Computed properties of TiAu2Ag6 (C2/m)

This crystal was derived from MnAu2Ag6 (C2/m) by replacing Mn by Ti.

We optimised the atoms and lattice with plane-wave PBEsol in our DFT code, keeping the symmetry. For comparison we relaxed it with the hybrid HSE06 (our DFT code), the machine-learned potential MACE-MPA-0 and r2SCAN (VASP).

Computing times, on virtual CPUs of a shared AMD EPYC server
Method | k-points | One run
PBEsol (our DFT code) | 9×6×6 | 2.2 min on 1 CPU
r2SCAN (VASP) | 9×6×6 | not given
HSE06 (our DFT code) | 9×6×6 | 1.7 min on 12 CPUs
MACE-MPA-0 | n/a | under 1 s on 1 CPU
PBEsol+DMFT (w2dynamics) | 10×6×10 | not given
One run is the wall time to compute the 9-atom cell from scratch, at fixed geometry with those k-points, plus any analysis of its bands, orbitals and charges, which differs between methods. DMFT's k-points and times are for primitive cells, which can have fewer atoms, and one run covers its bands and all the iterations of its loop.

HSE06 tends to make a metal's bands too wide and its moments too large, so a GGA is often nearer to measurement. The density of states is a broadened average over interpolated bands, and can be 20% or more from the value at the Fermi level itself.

The crystal is monoclinic (C2/m). Its primitive cell in POSCAR format:
TiAu2Ag6
1.0
3.9852 -0.0002 0.0051
0.0003 6.3017 0.0532
1.9851 2.0161 5.9611
Ti Ag Au
1 6 2
Direct
0 0 0
0.1115 0.6686 0.777
0.8885 0.3314 0.223
0.2227 0.3339 0.5547
0.7773 0.6661 0.4453
0.3329 0.9971 0.3342
0.6671 0.0029 0.6658
0.4489 0.6797 0.1023
0.5511 0.3203 0.8977

Formation energy (eV/atom): PBEsol gives −0.075, HSE06 gives −0.026, MACE-MPA-0 gives −0.048, r2SCAN gives −0.063
Volume per atom (Å³): PBEsol gives 16.58, HSE06 gives 17.37, MACE-MPA-0 gives 17.80, r2SCAN gives 17.18
Bulk modulus (GPa): MACE-MPA-0 gives 91
Density of states at E_F (states/eV per atom): PBEsol gives 0.46, HSE06 gives 0.34, r2SCAN gives 0.45

It has no band gap in PBEsol. It has none in HSE06 either. Dynamical mean-field theory (PBEsol+DMFT in w2dynamics; U = 3.7 eV and J = 0.57 eV on Ti d) describes the paramagnet at 600 K. Such results depend on U and J. The paramagnet is a Fermi liquid. It has a mass enhancement of 1.2 and no large unscreened d moment.

At 0 K, MACE-MPA-0 finds no imaginary vibration in a supercell of 72 atoms.